Tetragonal LiTl4F5 from first principles

The starting structure is a calculated one from the Alexandria database (agm006132749).

How was it computed?
Our DFT code relaxed the cell in r2SCAN, with our DFT code's soft PAW datasets, plane waves to 500 eV, Gaussian smearing of 0.02 eV. That geometry also served for the hybrid HSE06 (our DFT code) and the hybrid r2SCANh+SOC (our DFT code). A copy was also relaxed with PBEsol (our DFT code).

Computing times, on virtual CPUs of a shared Intel Xeon server
Method | k-points | One run
r2SCAN (our DFT code) | 7×7×7 | 3.9 min on 1 CPU
PBEsol (our DFT code) | 7×7×7 | 2.2 min on 1 CPU
r2SCAN+rVV10 (our DFT code) | 7×7×7 | 2.5 min on 1 CPU
SCAN+rVV10 (VASP) | 7×7×7 | not given
HSE06 (our DFT code) | 4×4×4 | 2.2 min on 2 CPUs
r2SCANh+SOC (our DFT code) | 4×4×4 | 6.1 min on 8 CPUs
One run is the wall time to compute the 10-atom cell from scratch, at fixed geometry with those k-points, plus any analysis of its bands, orbitals and charges, which differs between methods.

r2SCANh is a global hybrid on r2SCAN.

Where are the atoms?
The crystal is tetragonal, I4/m (No. 87), with a = 9.670 Å, c = 3.895 Å. Its sites are Li 2a (0, 0, 0); F 2b (0, 0, 1/2), 8h (0.138, 0.167, 0); Tl 8h (0.230, 0.439, 0).

What is known of its stability?
At 0 K, r2SCAN finds no imaginary vibration at the zone centre.

What does the calculation predict?
Property | Method and value
Band gap (eV) | r2SCAN gives 2.85, HSE06 gives 3.26, PBEsol gives 2.25, r2SCANh+SOC gives 3.28
Formation energy (eV/atom) | r2SCAN gives −2.129, PBEsol gives −1.909
Volume per atom (Å³) | r2SCAN gives 18.21, PBEsol gives 17.70
Mean static permittivity | r2SCAN gives 22.9, PBEsol gives 24.4
Bulk modulus (GPa) | PBEsol gives 24
Harmonic-mean electron mass (m_e) | r2SCAN gives 0.394, PBEsol gives 0.352
Harmonic-mean hole mass (m_e) | r2SCAN gives 1.21, PBEsol gives 1.33
Long-wavelength refractive index | r2SCAN gives 2.04, PBEsol gives 2.16
Shear modulus (GPa) | PBEsol gives 12
Debye temperature from elasticity (K) | PBEsol gives 151
Highest TO phonon at Γ (cm⁻¹) | r2SCAN gives 440, PBEsol gives 419

In r2SCAN the gap is direct; the valence edge is mainly Tl s and F p; the conduction edge is mainly Tl p.